Relaxed structures: Ag9Al2Sn

One point defect at a time was put into Ag9Al2Sn: Ag vacancy (site 2 of 4); Ag vacancy (site 3 of 4). The perfect cell has 24 atoms. Its lattice was held, and the atoms relaxed.

A neutral Ag vacancy (site 2 of 4) in Ag9Al2Sn (P4/mmm), 24-atom cell, relaxed in r2SCAN:
{"group": "Fmmm", "cell": {"a": 8.314, "b": 8.314, "c": 24.136}, "sites": [["Ag", "4b", 0, 0, 0.5], ["Ag", "8d", 0.25, 0, 0.25], ["Ag", "8e", 0.25, 0.25, 0], ["Ag", "8i", 0, 0, 0.1603], ["Ag", "8i", 0, 0, 0.3422], ["Ag", "16j", 0.25, 0.25, 0.159], ["Ag", "16n", 0.237, 0, 0.0774], ["Al", "16m", 0, 0.2496, 0.0782], ["Sn", "8c", 0, 0.25, 0.25]]}

A neutral Ag vacancy (site 2 of 4) in Ag9Al2Sn (P4/mmm), 24-atom cell, relaxed in PBEsol:
{"group": "Fmmm", "cell": {"a": 8.222, "b": 8.222, "c": 23.953}, "sites": [["Ag", "4b", 0, 0, 0.5], ["Ag", "8d", 0.25, 0, 0.25], ["Ag", "8e", 0.25, 0.25, 0], ["Ag", "8i", 0, 0, 0.161], ["Ag", "8i", 0, 0, 0.3413], ["Ag", "16j", 0.25, 0.25, 0.1595], ["Ag", "16n", 0.2379, 0, 0.0777], ["Al", "16m", 0, 0.249, 0.0786], ["Sn", "8c", 0, 0.25, 0.25]]}

A neutral Ag vacancy (site 3 of 4) in Ag9Al2Sn (P4/mmm), 24-atom cell, relaxed in r2SCAN:
{"group": "I4mm", "cell": {"a": 5.879, "c": 24.136}, "sites": [["Ag", "2a", 0, 0, 0.0016], ["Ag", "2a", 0, 0, 0.3292], ["Ag", "2a", 0, 0, 0.5007], ["Ag", "2a", 0, 0, 0.6695], ["Ag", "2a", 0, 0, 0.8286], ["Ag", "8c", 0.2439, 0.2439, 0.0931], ["Ag", "8c", 0.2452, 0.2452, 0.2468], ["Ag", "8c", 0.2494, 0.2494, 0.9102], ["Al", "4b", 0, 0.5, 0.1694], ["Al", "4b", 0, 0.5, 0.3289], ["Sn", "4b", 0, 0.5, 0.0019]]}

A neutral Ag vacancy (site 3 of 4) in Ag9Al2Sn (P4/mmm), 24-atom cell, relaxed in PBEsol:
{"group": "I4mm", "cell": {"a": 5.814, "c": 23.953}, "sites": [["Ag", "2a", 0, 0, 0.0016], ["Ag", "2a", 0, 0, 0.3295], ["Ag", "2a", 0, 0, 0.5008], ["Ag", "2a", 0, 0, 0.6692], ["Ag", "2a", 0, 0, 0.829], ["Ag", "8c", 0.2446, 0.2446, 0.0922], ["Ag", "8c", 0.2457, 0.2457, 0.247], ["Ag", "8c", 0.2495, 0.2495, 0.9109], ["Al", "4b", 0, 0.5, 0.169], ["Al", "4b", 0, 0.5, 0.3294], ["Sn", "4b", 0, 0.5, 0.0016]]}
